Relaxed structures: BaSe

Films of BaSe with (001) faces were cut to different thicknesses. Each has the bulk's composition, and bare surfaces. The in-plane lattice was held at the bulk's, and all atoms relaxed.

The (001) surface of BaSe (Fm-3m), 9.9 Å film, relaxed in PBEsol (GPAW):
6
Lattice="4.6423 0 0 0 4.6423 0 0 0 19.5736" pbc="T T F"
Se 0 0 6.531
Ba 2.321 2.321 6.569
Ba 0 0 9.787
Se 2.321 2.321 9.787
Se 0 0 13.042
Ba 2.321 2.321 13.004
